Relaxed structures: HfZr2Rh3

Superlattices of HfZr2Rh3 and HfZr2Pt3 were built with (010) interfaces. Each has n planes of Rh and then n of Pt, and n was varied. Indices refer to the conventional cell of the ordered crystal (Immm). Each stands free: its atoms and lattice relaxed, so the two kinds of layer share one in-plane lattice. The two pure crystals are given unstrained, in the same structure.

HfZr2Rh3 (Immm), relaxed in PBEsol (Quantum ESPRESSO):
{"group": "Immm", "cell": {"a": 3.239, "b": 4.34, "c": 14.917}, "sites": [["Hf", "2a", 0, 0, 0], ["Rh", "2c", 0, 0, 0.5], ["Rh", "4j", 0, 0.5, 0.3565], ["Zr", "4j", 0, 0.5, 0.175]]}

Hf2Zr4Pt3Rh3 (Pmmm), 1 + 1 superlattice, relaxed in PBEsol (Quantum ESPRESSO):
{"group": "Pmmm", "cell": {"a": 3.433, "b": 4.241, "c": 14.87}, "sites": [["Hf", "1a", 0, 0, 0], ["Hf", "1h", 0.5, 0.5, 0.5], ["Pt", "1c", 0, 0, 0.5], ["Pt", "2s", 0.5, 0, 0.1417], ["Rh", "1f", 0.5, 0.5, 0], ["Rh", "2r", 0, 0.5, 0.3587], ["Zr", "2r", 0, 0.5, 0.1791], ["Zr", "2s", 0.5, 0, 0.3259]]}

Hf2Zr4Pt3Rh3 (Pmmn), 2 + 2 superlattice, relaxed in PBEsol (Quantum ESPRESSO):
{"group": "Pmmn", "origin": 2, "cell": {"a": 3.428, "b": 14.886, "c": 8.486}, "sites": [["Hf", "2a", 0.25, 0.25, 0.3681], ["Hf", "2a", 0.25, 0.25, 0.8824], ["Pt", "2b", 0.25, 0.75, 0.3753], ["Pt", "4e", 0.25, 0.608, 0.6253], ["Rh", "2b", 0.25, 0.75, 0.8736], ["Rh", "4e", 0.25, 0.6088, 0.1252], ["Zr", "4e", 0.25, 0.0722, 0.1199], ["Zr", "4e", 0.25, 0.0749, 0.6307]]}

HfZr2Pt3 (Immm), unstable to distortion according to a learned potential, relaxed in PBEsol (Quantum ESPRESSO):
{"group": "Immm", "cell": {"a": 3.602, "b": 4.184, "c": 14.745}, "sites": [["Hf", "2a", 0, 0, 0], ["Pt", "2c", 0, 0, 0.5], ["Pt", "4j", 0, 0.5, 0.3601], ["Zr", "4j", 0, 0.5, 0.177]]}
